Relaxed structures: FeCoNi2

Hydrostatic pressure was applied to FeCoNi2. The atoms and the lattice relaxed at each pressure.

FeCoNi2 (F-43m), at 3 GPa, spin-polarized, relaxed in PBE (VASP):
{"group": "F-43m", "cell": {"a": 5.609}, "sites": [["Co", "4c", 0.25, 0.25, 0.25], ["Fe", "4a", 0, 0, 0], ["Ni", "4b", 0, 0, 0.5], ["Ni", "4d", 0.25, 0.25, 0.75]]}

FeCoNi2 (F-43m), at 6 GPa, spin-polarized, relaxed in PBE (VASP):
{"group": "F-43m", "cell": {"a": 5.582}, "sites": [["Co", "4c", 0.25, 0.25, 0.25], ["Fe", "4a", 0, 0, 0], ["Ni", "4b", 0, 0, 0.5], ["Ni", "4d", 0.25, 0.25, 0.75]]}

FeCoNi2 (F-43m), at 9 GPa, spin-polarized, relaxed in PBE (VASP):
{"group": "F-43m", "cell": {"a": 5.557}, "sites": [["Co", "4c", 0.25, 0.25, 0.25], ["Fe", "4a", 0, 0, 0], ["Ni", "4b", 0, 0, 0.5], ["Ni", "4d", 0.25, 0.25, 0.75]]}
